Relaxed structures: In4Ga2N3As3

Biaxial strain was applied to In4Ga2N3As3 in the (0001) plane. Positive strain is tensile. Indices refer to the conventional cell of the ordered crystal (P3m1). The atoms and the rest of the lattice relaxed, so that the only stress is the imposed one.

In4Ga2N3As3 (P3m1), relaxed in r2SCAN (VASP):
{"group": "P3m1", "cell": {"a": 3.794, "c": 19.171}, "sites": [["As", "1a", 0, 0, 0.2742], ["As", "1a", 0, 0, 0.6233], ["As", "1c", "2/3", "1/3", 0.7982], ["Ga", "1a", 0, 0, 0.1453], ["Ga", "1c", "2/3", "1/3", 0.6712], ["In", "1a", 0, 0, 0.4841], ["In", "1a", 0, 0, 0.8644], ["In", "1c", "2/3", "1/3", 0.0082], ["In", "1c", "2/3", "1/3", 0.3401], ["N", "1a", 0, 0, 0.9768], ["N", "1c", "2/3", "1/3", 0.1213], ["N", "1c", "2/3", "1/3", 0.453]]}

In4Ga2N3As3 (P3m1), relaxed in PBEsol (VASP):
{"group": "P3m1", "cell": {"a": 3.773, "c": 19.183}, "sites": [["As", "1a", 0, 0, 0.2736], ["As", "1a", 0, 0, 0.6227], ["As", "1c", "2/3", "1/3", 0.7981], ["Ga", "1a", 0, 0, 0.1443], ["Ga", "1c", "2/3", "1/3", 0.6713], ["In", "1a", 0, 0, 0.4838], ["In", "1a", 0, 0, 0.8653], ["In", "1c", "2/3", "1/3", 0.0083], ["In", "1c", "2/3", "1/3", 0.3408], ["N", "1a", 0, 0, 0.9773], ["N", "1c", "2/3", "1/3", 0.1213], ["N", "1c", "2/3", "1/3", 0.4532]]}

In4Ga2N3As3 (P3m1), +0.75% biaxial strain in the (0001) plane, relaxed in r2SCAN (VASP):
{"group": "P3m1", "cell": {"a": 3.822, "c": 19.082}, "sites": [["As", "1a", 0, 0, 0.2745], ["As", "1a", 0, 0, 0.6238], ["As", "1c", "2/3", "1/3", 0.7987], ["Ga", "1a", 0, 0, 0.145], ["Ga", "1c", "2/3", "1/3", 0.671], ["In", "1a", 0, 0, 0.4839], ["In", "1a", 0, 0, 0.864], ["In", "1c", "2/3", "1/3", 0.0078], ["In", "1c", "2/3", "1/3", 0.3397], ["N", "1a", 0, 0, 0.9771], ["N", "1c", "2/3", "1/3", 0.1213], ["N", "1c", "2/3", "1/3", 0.4532]]}

In4Ga2N3As3 (P3m1), +0.75% biaxial strain in the (0001) plane, relaxed in PBEsol (VASP):
{"group": "P3m1", "cell": {"a": 3.801, "c": 19.092}, "sites": [["As", "1a", 0, 0, 0.2741], ["As", "1a", 0, 0, 0.623], ["As", "1c", "2/3", "1/3", 0.7986], ["Ga", "1a", 0, 0, 0.1443], ["Ga", "1c", "2/3", "1/3", 0.671], ["In", "1a", 0, 0, 0.4833], ["In", "1a", 0, 0, 0.8651], ["In", "1c", "2/3", "1/3", 0.0081], ["In", "1c", "2/3", "1/3", 0.3403], ["N", "1a", 0, 0, 0.9777], ["N", "1c", "2/3", "1/3", 0.1214], ["N", "1c", "2/3", "1/3", 0.4534]]}

In4Ga2N3As3 (P3m1), +1.5% biaxial strain in the (0001) plane, relaxed in r2SCAN (VASP):
{"group": "P3m1", "cell": {"a": 3.85, "c": 18.991}, "sites": [["As", "1a", 0, 0, 0.275], ["As", "1a", 0, 0, 0.6241], ["As", "1c", "2/3", "1/3", 0.7992], ["Ga", "1a", 0, 0, 0.145], ["Ga", "1c", "2/3", "1/3", 0.6708], ["In", "1a", 0, 0, 0.4835], ["In", "1a", 0, 0, 0.8637], ["In", "1c", "2/3", "1/3", 0.0076], ["In", "1c", "2/3", "1/3", 0.3392], ["N", "1a", 0, 0, 0.9775], ["N", "1c", "2/3", "1/3", 0.1213], ["N", "1c", "2/3", "1/3", 0.4533]]}

In4Ga2N3As3 (P3m1), +1.5% biaxial strain in the (0001) plane, relaxed in PBEsol (VASP):
{"group": "P3m1", "cell": {"a": 3.829, "c": 19.006}, "sites": [["As", "1a", 0, 0, 0.2745], ["As", "1a", 0, 0, 0.6233], ["As", "1c", "2/3", "1/3", 0.7991], ["Ga", "1a", 0, 0, 0.1441], ["Ga", "1c", "2/3", "1/3", 0.6706], ["In", "1a", 0, 0, 0.4829], ["In", "1a", 0, 0, 0.8648], ["In", "1c", "2/3", "1/3", 0.0078], ["In", "1c", "2/3", "1/3", 0.3399], ["N", "1a", 0, 0, 0.978], ["N", "1c", "2/3", "1/3", 0.1215], ["N", "1c", "2/3", "1/3", 0.4535]]}

In4Ga2N3As3 (P3m1), +2.25% biaxial strain in the (0001) plane, relaxed in r2SCAN (VASP):
{"group": "P3m1", "cell": {"a": 3.879, "c": 18.9}, "sites": [["As", "1a", 0, 0, 0.2754], ["As", "1a", 0, 0, 0.6244], ["As", "1c", "2/3", "1/3", 0.7998], ["Ga", "1a", 0, 0, 0.1449], ["Ga", "1c", "2/3", "1/3", 0.6705], ["In", "1a", 0, 0, 0.4832], ["In", "1a", 0, 0, 0.8633], ["In", "1c", "2/3", "1/3", 0.0073], ["In", "1c", "2/3", "1/3", 0.3386], ["N", "1a", 0, 0, 0.9778], ["N", "1c", "2/3", "1/3", 0.1215], ["N", "1c", "2/3", "1/3", 0.4533]]}

In4Ga2N3As3 (P3m1), +2.25% biaxial strain in the (0001) plane, relaxed in PBEsol (VASP):
{"group": "P3m1", "cell": {"a": 3.858, "c": 18.918}, "sites": [["As", "1a", 0, 0, 0.2748], ["As", "1a", 0, 0, 0.6237], ["As", "1c", "2/3", "1/3", 0.7996], ["Ga", "1a", 0, 0, 0.1438], ["Ga", "1c", "2/3", "1/3", 0.6704], ["In", "1a", 0, 0, 0.4826], ["In", "1a", 0, 0, 0.8646], ["In", "1c", "2/3", "1/3", 0.0076], ["In", "1c", "2/3", "1/3", 0.3395], ["N", "1a", 0, 0, 0.9785], ["N", "1c", "2/3", "1/3", 0.1215], ["N", "1c", "2/3", "1/3", 0.4536]]}

In4Ga2N3As3 (P3m1), +2.25% biaxial strain in the (0001) plane, other dimensions held, relaxed in r2SCAN (VASP):
{"group": "P3m1", "cell": {"a": 3.879, "c": 19.172}, "sites": [["As", "1a", 0, 0, 0.2755], ["As", "1a", 0, 0, 0.6242], ["As", "1c", "2/3", "1/3", 0.7994], ["Ga", "1a", 0, 0, 0.1455], ["Ga", "1c", "2/3", "1/3", 0.6708], ["In", "1a", 0, 0, 0.4834], ["In", "1a", 0, 0, 0.8636], ["In", "1c", "2/3", "1/3", 0.0078], ["In", "1c", "2/3", "1/3", 0.3391], ["N", "1a", 0, 0, 0.9769], ["N", "1c", "2/3", "1/3", 0.121], ["N", "1c", "2/3", "1/3", 0.4528]]}

In4Ga2N3As3 (P3m1), +2.25% biaxial strain in the (0001) plane, other dimensions held, relaxed in PBEsol (VASP):
{"group": "P3m1", "cell": {"a": 3.858, "c": 19.183}, "sites": [["As", "1a", 0, 0, 0.2749], ["As", "1a", 0, 0, 0.6236], ["As", "1c", "2/3", "1/3", 0.7994], ["Ga", "1a", 0, 0, 0.1443], ["Ga", "1c", "2/3", "1/3", 0.6708], ["In", "1a", 0, 0, 0.483], ["In", "1a", 0, 0, 0.8647], ["In", "1c", "2/3", "1/3", 0.0078], ["In", "1c", "2/3", "1/3", 0.3399], ["N", "1a", 0, 0, 0.9775], ["N", "1c", "2/3", "1/3", 0.1209], ["N", "1c", "2/3", "1/3", 0.4531]]}
